Triclinic Ta3NbRu2 from first principles

Ta3NbRu2 was derived from Ta2Ru (I4/mmm) by replacing 25% of the Ta by Nb in an ordered pattern, then rearranging the Nb and Ta atoms into a pattern of space group P-1.

How was it computed?
Our DFT code relaxed the cell in r2SCAN, with our DFT code's soft PAW datasets, plane waves to 500 eV, Gaussian smearing of 0.1 eV. That geometry also served for the hybrid HSE06 (our DFT code). A copy was also relaxed with PBEsol (our DFT code) and the machine-learned potential MACE-MPA-0.

Computing times, on virtual CPUs of a shared AMD EPYC server
Method | k-points | One run
r2SCAN (our DFT code) | 7×5×5 | 2.1 min on 1 CPU
r2SCAN (VASP) | 7×5×5 | not given
PBEsol (our DFT code) | 7×5×5 | 85 s on 1 CPU
OFR2 (VASP) | 7×5×5 | not given
r2SCAN+SOC (our DFT code) | 7×5×5 | 2.7 min on 6 CPUs
HISS (our DFT code) | 7×5×5 | 95 s on 8 CPUs
HSE06 (our DFT code) | 7×5×5 | 84 s on 8 CPUs
MACE-MPA-0 | n/a | under 1 s on 1 CPU
One run is the wall time to compute the 12-atom cell from scratch, at fixed geometry with those k-points, plus any analysis of its bands, orbitals and charges, which differs between methods.

HSE06 tends to make a metal's bands too wide and its moments too large, so a GGA is often nearer to measurement. The density of states is a broadened average over interpolated bands, and can be 20% or more from the value at the Fermi level itself.

What does the calculation predict?
Method | Formation energy (eV/atom) | Volume per atom (Å³) | Bulk modulus (GPa) | Density of states within 0.4 eV of E_F (states/eV per atom)
r2SCAN | −0.307 | 16.51 | n/a | 0.70
HSE06 | n/a | n/a | n/a | 0.54
PBEsol | −0.250 | 16.23 | 241 | 0.73
MACE-MPA-0 | −0.280 | 16.62 | 264 | n/a

It has no band gap in r2SCAN, and the states at the Fermi level are mainly Ta d and Ru d. It has none in HISS or HSE06 either.

What is known of its stability?
At 0 K, PBEsol finds no imaginary vibration at the zone centre.

Where are the atoms?
data_Ta3NbRu2
_symmetry_space_group_name_H-M 'P-1'
_symmetry_Int_Tables_number 2
_cell_length_a 5.361
_cell_length_b 6.293
_cell_length_c 6.48
_cell_angle_alpha 90.09
_cell_angle_beta 107.77
_cell_angle_gamma 107.02
loop_
_atom_site_label
_atom_site_fract_x
_atom_site_fract_y
_atom_site_fract_z
Ru1 0.4998 0.4999 0.2613
Ru2 0.5038 0.0011 0.7387
Nb1 0.8251 0.3311 0.0808
Ta1 0.1703 0.1674 0.4164
Ta2 0.1848 0.1709 0.9218
Ta3 0.1727 0.6683 0.4172